Relaxed structures: GdPb3

In GdPb3, a fraction x of the Gd atoms was replaced by La. Every composition used one cell of 12 atoms with 3 of these sites, and the atoms and the lattice relaxed.

GdPb3 (R-3m), spin-polarized, relaxed in PBEsol:
{"group": "R-3m", "cell": {"a": 6.797, "c": 8.364}, "sites": [["Gd", "3a", 0, 0, 0], ["Pb", "9e", 0, 0.5, 0]]}

GdPb3 (R-3m), spin-polarized, relaxed in r2SCAN:
{"group": "R-3m", "cell": {"a": 6.876, "c": 8.464}, "sites": [["Gd", "3a", 0, 0, 0], ["Pb", "9e", 0, 0.5, 0]]}

GdPb3 (R-3m), spin-polarized, relaxed in HSE06:
{"group": "R-3m", "cell": {"a": 6.88, "c": 8.449}, "sites": [["Gd", "3a", 0, 0, 0], ["Pb", "9e", 0, 0.5, 0]]}

GdPb3 (R-3m), spin-polarized, relaxed in HISS:
{"group": "R-3m", "cell": {"a": 6.861, "c": 8.43}, "sites": [["Gd", "3a", 0, 0, 0], ["Pb", "9e", 0, 0.5, 0]]}

LaGd2Pb9 (P-3m1), spin-polarized, relaxed in r2SCAN:
{"group": "P-3m1", "cell": {"a": 6.921, "c": 8.492}, "sites": [["Gd", "2d", "1/3", "2/3", 0.6704], ["La", "1a", 0, 0, 0], ["Pb", "3e", 0, 0.5, 0], ["Pb", "6i", 0.1695, 0.3389, 0.3373]]}

LaGd2Pb9 (P-3m1), spin-polarized, relaxed in HSE06:
{"group": "P-3m1", "cell": {"a": 6.919, "c": 8.478}, "sites": [["Gd", "2d", "1/3", "2/3", 0.6705], ["La", "1a", 0, 0, 0], ["Pb", "3e", 0, 0.5, 0], ["Pb", "6i", 0.1692, 0.3384, 0.3368]]}

LaGd2Pb9 (P-3m1), spin-polarized, relaxed in HISS:
{"group": "P-3m1", "cell": {"a": 6.903, "c": 8.462}, "sites": [["Gd", "2d", "1/3", "2/3", 0.6711], ["La", "1a", 0, 0, 0], ["Pb", "3e", 0, 0.5, 0], ["Pb", "6i", 0.1695, 0.3391, 0.3372]]}

La2GdPb9 (P-3m1), spin-polarized, relaxed in r2SCAN:
{"group": "P-3m1", "cell": {"a": 6.961, "c": 8.532}, "sites": [["Gd", "1b", 0, 0, 0.5], ["La", "2d", "1/3", "2/3", 0.1619], ["Pb", "3f", 0, 0.5, 0.5], ["Pb", "6i", 0.1629, 0.3258, 0.8289]]}

La2GdPb9 (P-3m1), spin-polarized, relaxed in HISS:
{"group": "P-3m1", "cell": {"a": 6.939, "c": 8.506}, "sites": [["Gd", "1b", 0, 0, 0.5], ["La", "2d", "1/3", "2/3", 0.1616], ["Pb", "3f", 0, 0.5, 0.5], ["Pb", "6i", 0.1628, 0.3255, 0.8292]]}

LaPb3 (R-3m), relaxed in PBEsol:
{"group": "R-3m", "cell": {"a": 6.9, "c": 8.464}, "sites": [["La", "3a", 0, 0, 0], ["Pb", "9e", 0, 0.5, 0]]}

LaPb3 (R-3m), relaxed in HSE06:
{"group": "R-3m", "cell": {"a": 6.979, "c": 8.565}, "sites": [["La", "3a", 0, 0, 0], ["Pb", "9e", 0, 0.5, 0]]}

LaPb3 (R-3m), relaxed in HISS:
{"group": "R-3m", "cell": {"a": 6.967, "c": 8.556}, "sites": [["La", "3a", 0, 0, 0], ["Pb", "9e", 0, 0.5, 0]]}
